Computed properties of BaSrTiPbO6 (Pmm2)

This crystal was modelled from Ba2TiPbO6 (Pm; itself made from BaTiO3 by substitution) by replacing 50% of the Ba by Sr in an ordered pattern.

How was it computed?
We optimised the atoms and lattice with plane-wave PBE in VASP, keeping the symmetry. We then ran the hybrid HSE06 (our DFT code) on the result.

Computing times, on virtual CPUs of a shared Intel Xeon (Granite Rapids) server
Method | k-points | One run
PBE (VASP) | 5×5×6 | not given
r2SCAN (our DFT code) | 5×5×6 | 2.5 min on 2 CPUs
HSE06 (our DFT code) | 3×3×4 | 2.7 min on 2 CPUs
One run is the wall time to compute the 10-atom cell from scratch, at fixed geometry with those k-points, plus any analysis of its bands, orbitals and charges, which differs between methods.

A machine-learned potential finds that this structure, once disturbed, distorts and gains at least 10 meV per atom. The HSE06 k-mesh misses a band edge, which was reached by a step of 0.28 eV along the PBE bands. Spin-orbit coupling is left out of the properties listed below, though the crystal holds Pb. A static permittivity above about 25 can be sensitive to the pseudopotentials for Ba and Ti. Programs then differ by 10 to 40%, and two that agree can share an error.

Where are the atoms?
The crystal is orthorhombic (Pmm2). Its primitive cell in JSON:
{"lattice_angstrom": [[0.012, 0.0, -5.8126], [0.0, -5.7843, 0.0], [-4.371, 0.0, -0.009]], "species": ["O", "O", "O", "O", "O", "O", "Ti", "Sr", "Ba", "Pb"], "fractional": [[0.7601, 0.7386, 0.5372], [0.4942, 0.0, 0.0047], [0.7601, 0.2614, 0.5372], [0.2284, 0.2614, 0.5372], [0.9942, 0.5, 0.0499], [0.2284, 0.7386, 0.5372], [0.9942, 0.5, 0.4571], [0.9942, 0.0, 0.9254], [0.4942, 0.5, 0.9779], [0.4942, 0.0, 0.494]]}

What does the calculation predict?
Property | PBE | HSE06
Band gap (eV) | 1.18 | 2.52
Formation energy (eV/atom) | −2.391 | n/a
Volume per atom (Å³) | 14.70 | n/a
Mean static permittivity | 42.4 | n/a

In PBE the gap is indirect; the valence edge is mainly O p; the conduction edge is mainly O p, Pb s and Ti d.

What is known of its stability?
At 0 K, PBE finds no imaginary vibration at the zone centre, though the machine-learned potential SevenNet-0 finds it unstable, with imaginary vibration in a supercell of 80 atoms (down to 104i cm⁻¹).